Relaxed structures: CmPd3

A uniaxial stress strained CmPd3 along [110]. Positive strain is tensile. The atoms and the rest of the lattice relaxed, so that the only stress is the imposed one.

CmPd3 (Pm-3m), spin-polarized, relaxed in PBEsol:
{"group": "Pm-3m", "cell": {"a": 4.089}, "sites": [["Cm", "1a", 0, 0, 0], ["Pd", "3c", 0, 0.5, 0.5]]}

CmPd3 (Pm-3m), spin-polarized, relaxed in r2SCAN:
{"group": "Pm-3m", "cell": {"a": 4.138}, "sites": [["Cm", "1a", 0, 0, 0], ["Pd", "3c", 0, 0.5, 0.5]]}

CmPd3 (Pm-3m), -1.5% uniaxial strain along [110], spin-polarized, relaxed in PBEsol:
{"group": "Cmmm", "cell": {"a": 5.696, "b": 5.791, "c": 4.122}, "sites": [["Cm", "2a", 0, 0, 0], ["Pd", "2b", 0, 0.5, 0], ["Pd", "4f", 0.25, 0.25, 0.5]]}

CmPd3 (Pm-3m), -1.5% uniaxial strain along [110], spin-polarized, relaxed in r2SCAN:
{"group": "Cmmm", "cell": {"a": 5.764, "b": 5.867, "c": 4.166}, "sites": [["Cm", "2a", 0, 0, 0], ["Pd", "2b", 0, 0.5, 0], ["Pd", "4f", 0.25, 0.25, 0.5]]}

CmPd3 (Pm-3m), +1.5% uniaxial strain along [110], spin-polarized, relaxed in PBEsol:
{"group": "Cmmm", "cell": {"a": 5.774, "b": 5.87, "c": 4.056}, "sites": [["Cm", "2a", 0, 0, 0], ["Pd", "2b", 0, 0.5, 0], ["Pd", "4f", 0.25, 0.25, 0.5]]}

CmPd3 (Pm-3m), +1.5% uniaxial strain along [110], spin-polarized, relaxed in r2SCAN:
{"group": "Cmmm", "cell": {"a": 5.837, "b": 5.94, "c": 4.11}, "sites": [["Cm", "2a", 0, 0, 0], ["Pd", "2b", 0, 0.5, 0], ["Pd", "4f", 0.25, 0.25, 0.5]]}

CmPd3 (Pm-3m), +3% uniaxial strain along [110], spin-polarized, relaxed in PBEsol:
{"group": "Cmmm", "cell": {"a": 5.765, "b": 5.957, "c": 4.023}, "sites": [["Cm", "2a", 0, 0, 0], ["Pd", "2b", 0, 0.5, 0], ["Pd", "4f", 0.25, 0.25, 0.5]]}

CmPd3 (Pm-3m), +3% uniaxial strain along [110], spin-polarized, relaxed in r2SCAN:
{"group": "Cmmm", "cell": {"a": 5.824, "b": 6.027, "c": 4.08}, "sites": [["Cm", "2a", 0, 0, 0], ["Pd", "2b", 0, 0.5, 0], ["Pd", "4f", 0.25, 0.25, 0.5]]}

CmPd3 (Pm-3m), +3% uniaxial strain along [110], other dimensions held, spin-polarized, relaxed in PBEsol:
{"group": "Cmmm", "cell": {"a": 5.783, "b": 5.957, "c": 4.089}, "sites": [["Cm", "2a", 0, 0, 0], ["Pd", "2b", 0, 0.5, 0], ["Pd", "4f", 0.25, 0.25, 0.5]]}

CmPd3 (Pm-3m), +3% uniaxial strain along [110], other dimensions held, spin-polarized, relaxed in r2SCAN:
{"group": "Cmmm", "cell": {"a": 5.852, "b": 6.027, "c": 4.138}, "sites": [["Cm", "2a", 0, 0, 0], ["Pd", "2b", 0, 0.5, 0], ["Pd", "4f", 0.25, 0.25, 0.5]]}
